Orthorhombic CaCoOSe from first principles

CaCoOSe was modelled from BaCoOSe (Cmcm; itself made from BaCoSO by substitution) by replacing Ba by Ca.

We optimised the atoms and lattice with plane-wave PBEsol in VASP, keeping the symmetry.

Computing times, on virtual CPUs of a shared server
Method | k-points | One run
PBEsol (VASP) | 10×10×6 | 4.2 min on 12 CPUs
One run is the wall time to compute the 8-atom cell from scratch, at fixed geometry with those k-points, plus any analysis of its bands, orbitals and charges, which differs between methods.

A machine-learned potential finds that this structure, once disturbed, distorts and gains at least 67 meV per atom. The density of states is a broadened average over interpolated bands, and can be 20% or more from the value at the Fermi level itself. The spins were started parallel, and another order may lie lower.

Formation energy (eV/atom): PBEsol gives −1.351
Spin moment per atom (μB): PBEsol gives 0.41
Volume per atom (Å³): PBEsol gives 15.49
Density of states at E_F (states/eV per atom): PBEsol gives 0.72

It has no band gap in PBEsol, and the states at the Fermi level are mainly Co d. The machine-learned potential SevenNet-l3i5 has no result, as it relaxes the crystal to another structure.

{"space_group": "Cmcm (No. 63)", "abc_angstrom": [3.428, 13.211, 5.474], "angles": [90, 90, 90], "sites": [["O", "4a", 0, 0, 0], ["Co", "4c", 0, 0.1012, 0.25], ["Se", "4c", 0, 0.7111, 0.25], ["Ca", "4c", 0, 0.4129, 0.25]]}